Relaxed structures: Ta3Nb13

In Ta3Nb13, one Ta atom in 6 (next to 6 Nb and 2 Ta) was replaced by Sc or W. All runs used one cell of 32 atoms, in which the atoms and the lattice relaxed.

Ta3Nb13 (Amm2), relaxed in r2SCAN:
{"group": "Amm2", "cell": {"a": 6.606, "b": 9.342, "c": 9.348}, "sites": [["Nb", "2a", 0, 0, 0.4992], ["Nb", "2b", 0.5, 0, 0.0004], ["Nb", "2b", 0.5, 0, 0.4991], ["Nb", "4c", 0.2504, 0, 0.2501], ["Nb", "4d", 0, 0.2495, 0.2499], ["Nb", "4e", 0.5, 0.2494, 0.2498], ["Nb", "8f", 0.2503, 0.2497, 0.4997], ["Ta", "2a", 0, 0, 0.0003], ["Ta", "4c", 0.2501, 0, 0.7495]]}

Ta3Nb13 (Amm2), relaxed in PBEsol:
{"group": "Amm2", "cell": {"a": 6.547, "b": 9.26, "c": 9.267}, "sites": [["Nb", "2a", 0, 0, 0.4992], ["Nb", "2b", 0.5, 0, 0.0004], ["Nb", "2b", 0.5, 0, 0.4991], ["Nb", "4c", 0.2504, 0, 0.2501], ["Nb", "4d", 0, 0.2494, 0.2499], ["Nb", "4e", 0.5, 0.2493, 0.2498], ["Nb", "8f", 0.2503, 0.2497, 0.4997], ["Ta", "2a", 0, 0, 0.0004], ["Ta", "4c", 0.2502, 0, 0.7495]]}

Ta3Nb13 (Amm2), relaxed in HSE06:
{"group": "Amm2", "cell": {"a": 6.584, "b": 9.312, "c": 9.323}, "sites": [["Nb", "2a", 0, 0, 0.4987], ["Nb", "2b", 0.5, 0, 0.0009], ["Nb", "2b", 0.5, 0, 0.4985], ["Nb", "4c", 0.2507, 0, 0.2504], ["Nb", "4d", 0, 0.2489, 0.2499], ["Nb", "4e", 0.5, 0.2488, 0.2498], ["Nb", "8f", 0.2506, 0.2495, 0.4997], ["Ta", "2a", 0, 0, 0.001], ["Ta", "4c", 0.2504, 0, 0.7492]]}

Sc substituting for Ta (next to 6 Nb and 2 Ta) in Ta3Nb13 (Amm2), 1 in 6, relaxed in r2SCAN:
{"group": "Imm2", "cell": {"a": 9.365, "b": 13.236, "c": 9.372}, "sites": [["Nb", "2a", 0, 0, 0.4993], ["Nb", "2b", 0, 0.5, 0.4994], ["Nb", "4c", 0.2497, 0.5, 0.2496], ["Nb", "4c", 0.25, 0, 0.2507], ["Nb", "4d", 0, 0.1275, 0.2546], ["Nb", "4d", 0, 0.2504, 0.0003], ["Nb", "4d", 0, 0.2505, 0.4987], ["Nb", "4d", 0, 0.3753, 0.2496], ["Nb", "8e", 0.245, 0.3728, 0.5001], ["Nb", "8e", 0.2495, 0.2498, 0.2498], ["Nb", "8e", 0.2499, 0.1251, 0.4999], ["Sc", "2a", 0, 0, 0.0005], ["Ta", "2b", 0, 0.5, 0.0004], ["Ta", "4d", 0, 0.1285, 0.7443], ["Ta", "4d", 0, 0.375, 0.7496]]}

Sc substituting for Ta (next to 6 Nb and 2 Ta) in Ta3Nb13 (Amm2), 1 in 6, relaxed in PBEsol:
{"group": "Imm2", "cell": {"a": 9.281, "b": 13.112, "c": 9.288}, "sites": [["Nb", "2a", 0, 0, 0.5007], ["Nb", "2b", 0, 0.5, 0.5007], ["Nb", "4c", 0.2493, 0, 0.75], ["Nb", "4c", 0.2499, 0, 0.2498], ["Nb", "4d", 0, 0.1273, 0.7456], ["Nb", "4d", 0, 0.2498, 0.9997], ["Nb", "4d", 0, 0.2505, 0.5013], ["Nb", "4d", 0, 0.3753, 0.7506], ["Nb", "8e", 0.2454, 0.3729, 0.5], ["Nb", "8e", 0.2494, 0.2499, 0.7502], ["Nb", "8e", 0.25, 0.125, 0.5002], ["Sc", "2a", 0, 0, 0.9991], ["Ta", "2b", 0, 0.5, 0.9997], ["Ta", "4d", 0, 0.128, 0.2552], ["Ta", "4d", 0, 0.3749, 0.2505]]}

Sc substituting for Ta (next to 6 Nb and 2 Ta) in Ta3Nb13 (Amm2), 1 in 6, relaxed in HSE06:
{"group": "Imm2", "cell": {"a": 9.341, "b": 13.197, "c": 9.344}, "sites": [["Nb", "2a", 0, 0, 0.4988], ["Nb", "2b", 0, 0.5, 0.499], ["Nb", "4c", 0.2486, 0.5, 0.2486], ["Nb", "4c", 0.2499, 0, 0.2518], ["Nb", "4d", 0, 0.1279, 0.2553], ["Nb", "4d", 0, 0.251, 0.498], ["Nb", "4d", 0, 0.2513, 0.0008], ["Nb", "4d", 0, 0.3752, 0.2499], ["Nb", "8e", 0.2439, 0.3725, 0.5002], ["Nb", "8e", 0.2489, 0.2496, 0.2498], ["Nb", "8e", 0.2496, 0.1253, 0.4999], ["Sc", "2a", 0, 0, 0], ["Ta", "2b", 0, 0.5, 0.0015], ["Ta", "4d", 0, 0.1298, 0.7432], ["Ta", "4d", 0, 0.3752, 0.7496]]}

W substituting for Ta (next to 6 Nb and 2 Ta) in Ta3Nb13 (Amm2), 1 in 6, relaxed in r2SCAN:
{"group": "Imm2", "cell": {"a": 9.331, "b": 13.191, "c": 9.327}, "sites": [["Nb", "2a", 0, 0, 0.4999], ["Nb", "2b", 0, 0.5, 0.4986], ["Nb", "4c", 0.2471, 0.5, 0.2475], ["Nb", "4c", 0.2486, 0.5, 0.7518], ["Nb", "4d", 0, 0.1231, 0.246], ["Nb", "4d", 0, 0.2493, 0.4995], ["Nb", "4d", 0, 0.2521, 0.0004], ["Nb", "4d", 0, 0.374, 0.2514], ["Nb", "8e", 0.2464, 0.1232, 0.9998], ["Nb", "8e", 0.2485, 0.1257, 0.4995], ["Nb", "8e", 0.2494, 0.2503, 0.25], ["Ta", "2b", 0, 0.5, 0], ["Ta", "4d", 0, 0.1225, 0.7545], ["Ta", "4d", 0, 0.3743, 0.748], ["W", "2a", 0, 0, 0.9994]]}

W substituting for Ta (next to 6 Nb and 2 Ta) in Ta3Nb13 (Amm2), 1 in 6, relaxed in PBEsol:
{"group": "Imm2", "cell": {"a": 9.252, "b": 13.074, "c": 9.247}, "sites": [["Nb", "2a", 0, 0, 0.4996], ["Nb", "2b", 0, 0.5, 0.4988], ["Nb", "4c", 0.2476, 0.5, 0.2481], ["Nb", "4c", 0.2493, 0.5, 0.7512], ["Nb", "4d", 0, 0.1233, 0.2465], ["Nb", "4d", 0, 0.2496, 0.4995], ["Nb", "4d", 0, 0.2515, 0.0005], ["Nb", "4d", 0, 0.3741, 0.2513], ["Nb", "8e", 0.2468, 0.1235, 0.9998], ["Nb", "8e", 0.2486, 0.1257, 0.4995], ["Nb", "8e", 0.2494, 0.2502, 0.2499], ["Ta", "2b", 0, 0.5, 0.0003], ["Ta", "4d", 0, 0.123, 0.7537], ["Ta", "4d", 0, 0.3744, 0.7483], ["W", "2a", 0, 0, 0.9995]]}

W substituting for Ta (next to 6 Nb and 2 Ta) in Ta3Nb13 (Amm2), 1 in 6, relaxed in HSE06:
{"group": "Imm2", "cell": {"a": 9.301, "b": 13.149, "c": 9.304}, "sites": [["Nb", "2a", 0, 0, 0.5005], ["Nb", "2b", 0, 0.5, 0.4971], ["Nb", "4c", 0.2455, 0.5, 0.2462], ["Nb", "4c", 0.2479, 0.5, 0.7531], ["Nb", "4d", 0, 0.1226, 0.2455], ["Nb", "4d", 0, 0.2485, 0.4989], ["Nb", "4d", 0, 0.2535, 0.0009], ["Nb", "4d", 0, 0.3735, 0.252], ["Nb", "8e", 0.246, 0.1231, 0.0002], ["Nb", "8e", 0.2481, 0.1259, 0.499], ["Nb", "8e", 0.2488, 0.2508, 0.2501], ["Ta", "2b", 0, 0.5, 0.0001], ["Ta", "4d", 0, 0.1221, 0.756], ["Ta", "4d", 0, 0.374, 0.7466], ["W", "2a", 0, 0, 0.0003]]}
